Relaxed structures: La8Zn

Films of La8Zn with (110) faces were cut to different thicknesses. Each has the bulk's composition, and bare surfaces. Indices refer to the conventional cell of the ordered crystal (I4/mmm). On the cubic axes of the simpler crystal in which Zn and La aren't told apart, (110) is of the type {100}. The in-plane lattice was held at the bulk's, and all atoms relaxed.

La8Zn (I4/mmm), relaxed in PBEsol:
{"group": "I4/mmm", "cell": {"a": 10.651, "c": 4.947}, "sites": [["La", "8h", 0.1655, 0.1655, 0.5], ["La", "8i", 0, 0.3155, 0], ["Zn", "2a", 0, 0, 0]]}

The (110) surface of La8Zn (I4/mmm), 7.5 Å film, relaxed in r2SCAN:
9
Lattice="5.0654 0 0 -2.5327 7.7451 0 0 0 17.9848" pbc="T T F"
La 2.533 2.398 6.745
La 0 5.348 6.745
La 0 0 6.811
Zn 2.533 0 8.992
La 0 2.818 8.992
La 2.533 4.927 8.992
La 0 0 11.174
La 2.533 2.398 11.24
La 0 5.348 11.24

The (110) surface of La8Zn (I4/mmm), 7.5 Å film, relaxed in PBEsol:
9
Lattice="4.9474 0 0 -2.4737 7.5319 0 0 0 17.9848" pbc="T T F"
La 2.474 2.36 6.748
La 0 5.172 6.748
La 0 0 6.881
Zn 2.474 0 8.992
La 0 2.691 8.992
La 2.474 4.84 8.992
La 0 0 11.104
La 2.474 2.36 11.236
La 0 5.172 11.236

The (110) surface of La8Zn (I4/mmm), 15.1 Å film, relaxed in r2SCAN:
18
Lattice="5.0654 0 0 -2.5327 7.7451 0 0 0 25.5149" pbc="T T F"
La 2.533 2.297 6.613
La 0 5.448 6.613
La 0 0 7.282
La 0 2.791 8.833
La 2.533 4.954 8.833
Zn 2.533 0 9.026
La 2.533 2.346 11.228
La 0 5.399 11.228
La 0 0 11.562
La 2.533 0 13.953
La 0 2.346 14.287
La 2.533 5.399 14.287
Zn 0 0 16.489
La 2.533 2.791 16.682
La 0 4.954 16.682
La 2.533 0 18.233
La 0 2.297 18.902
La 2.533 5.448 18.902

The (110) surface of La8Zn (I4/mmm), 15.1 Å film, relaxed in PBEsol:
18
Lattice="4.9474 0 0 -2.4737 7.5319 0 0 0 25.5149" pbc="T T F"
La 2.474 2.276 6.71
La 0 5.256 6.71
La 0 0 7.214
La 0 2.659 8.968
La 2.474 4.873 8.968
Zn 2.474 0 9.076
La 2.474 2.332 11.336
La 0 5.2 11.336
La 0 0 11.528
La 2.474 0 13.987
La 0 2.332 14.179
La 2.474 5.2 14.179
Zn 0 0 16.439
La 2.474 2.659 16.547
La 0 4.873 16.547
La 2.474 0 18.301
La 0 2.276 18.805
La 2.474 5.256 18.805

The (110) surface of La8Zn (I4/mmm), 22.6 Å film, relaxed in r2SCAN:
27
Lattice="5.0654 0 0 -2.5327 7.7451 0 0 0 33.045" pbc="T T F"
La 2.533 2.291 6.515
La 0 5.454 6.515
La 0 0 7.181
La 0 2.801 8.729
La 2.533 4.944 8.729
Zn 2.533 0 8.93
La 2.533 2.351 11.133
La 0 5.394 11.133
La 0 0 11.461
La 2.533 0 13.873
La 0 2.377 14.136
La 2.533 5.368 14.136
Zn 0 0 16.522
La 2.533 2.57 16.522
La 0 5.176 16.522
La 0 2.377 18.909
La 2.533 5.368 18.909
La 2.533 0 19.172
La 0 0 21.584
La 2.533 2.351 21.912
La 0 5.394 21.912
Zn 2.533 0 24.115
La 0 2.801 24.316
La 2.533 4.944 24.316
La 0 0 25.864
La 2.533 2.291 26.53
La 0 5.454 26.53

The (110) surface of La8Zn (I4/mmm), 22.6 Å film, relaxed in PBEsol:
27
Lattice="4.9474 0 0 -2.4737 7.5319 0 0 0 33.045" pbc="T T F"
La 2.474 2.268 6.728
La 0 5.264 6.728
La 0 0 7.242
La 0 2.661 8.961
La 2.474 4.871 8.961
Zn 2.474 0 9.094
La 2.474 2.351 11.353
La 0 5.181 11.353
La 0 0 11.549
La 2.474 0 14.043
La 0 2.361 14.149
La 2.474 5.171 14.149
Zn 0 0 16.522
La 2.474 2.461 16.522
La 0 5.071 16.522
La 0 2.361 18.896
La 2.474 5.171 18.896
La 2.474 0 19.002
La 0 0 21.496
La 2.474 2.351 21.692
La 0 5.181 21.692
Zn 2.474 0 23.951
La 0 2.661 24.084
La 2.474 4.871 24.084
La 0 0 25.803
La 2.474 2.268 26.317
La 0 5.264 26.317
